Relaxed structures: Al2Cu

In Al2Cu, every Al atom was replaced by In or Ir. Each began in the structure of Al2Cu, and the atoms and the lattice relaxed within its symmetry.

Al2Cu (I4/mcm), relaxed in PBEsol (VASP):
{"group": "I4/mcm", "cell": {"a": 5.996, "c": 4.832}, "sites": [["Al", "8h", 0.1594, 0.3406, 0.5], ["Cu", "4a", 0, 0, 0.25]]}

In2Cu (I4/mcm), relaxed in PBEsol (VASP):
{"group": "I4/mcm", "cell": {"a": 6.58, "c": 5.312}, "sites": [["Cu", "4a", 0, 0, 0.25], ["In", "8h", 0.1627, 0.3373, 0.5]]}

Ir2Cu (I4/mcm), relaxed in PBEsol (VASP):
{"group": "I4/mcm", "cell": {"a": 6.117, "c": 4.316}, "sites": [["Cu", "4a", 0, 0, 0.25], ["Ir", "8h", 0.1452, 0.3548, 0.5]]}

Ir2Cu (I4/mcm), held on the lattice of Al2Cu, relaxed in PBEsol (VASP):
{"group": "I4/mcm", "cell": {"a": 5.996, "c": 4.832}, "sites": [["Cu", "4a", 0, 0, 0.25], ["Ir", "8h", 0.1466, 0.3534, 0.5]]}
